Cubic Co20Zn3C6 from first principles

The starting structure is that of Ni20Zn3B6 (Fm-3m), with Ni replaced by Co, and B replaced by C.

Method
VASP relaxed the atoms and the lattice in PBE, with PBE PAW potentials (C, Co, Zn), a 520 eV cutoff, Gaussian smearing of 0.1 eV and 5×5×5 k-points along the computed cell's own vectors. The spins are collinear and spin–orbit coupling is left out, so no moment has an orbital part. An atom's moment is the part within a sphere round it, so the atoms' moments needn't add up to the cell's. In a test, such moments on V to Ni lay typically 0.2 to 0.4 μB from measured ordered moments. In a test, a search of spin orders like the one below ended with antiparallel spins for three in four known antiferromagnets, and with parallel ones for seven in eight ferromagnets.

Computing times, on virtual CPUs of a shared Intel Xeon server
Method | k-points | Work | Runs | Total CPU time
PBE (VASP) | 5×5×5 | 1 cell of 29 atoms, relaxed | 4 | 12 h
A total includes any relaxation, mostly from another method's geometry, and further runs for band edges, spin states, other properties or references, whose cells and meshes can differ.

The PBE formation energy is against the pure elements, each relaxed by the same method, and has no fitted corrections. In a test on known compounds, such values lay typically 0.05 eV per atom from measured enthalpies, and over 0.18 in one case of ten.

Results
Property | Method and value
Net spin moment of the 29-atom cell | PBE gives 16.92 μB
Formation energy | PBE gives 0.088 eV/atom
Volume | PBE gives 9.59 Å³ per atom

In PBE the state given has parallel spins, and no gap or one of under 0.1 eV. Its spins started with sizes of 2.5 μB on Co. The crystal was first relaxed from a start with parallel spins, and two other patterns of signs were then tried at that geometry. The first state is the one given. The nearest other had antiparallel spins that cancel, and lay 73 meV per atom of Co above it. An order that wasn't tried may lie lower. The relaxation kept the symmetry of the atoms and their starting spins. Any distortions of under 0.02 Å were then averaged out.

As the formation energy is positive, the crystal is unstable against its elements in this method.

Structure
The crystal is cubic, Fm-3m (No. 225), with a = 10.361 Å. These and the sites are of the conventional cell, and the computed one has 29 atoms.

Element | Site | Position | Spin moment in PBE (μB)
C | 24e | 0, 0, 0.2790 | −0.03
Co | 48h | 0, 0.1689, 0.1689 | 1.24
Co | 32f | 0.1145, 0.1145, 0.3855 | 0.33
Zn | 8c | 1/4, 1/4, 1/4 | −0.04
Zn | 4a | 0, 0, 0 | −0.05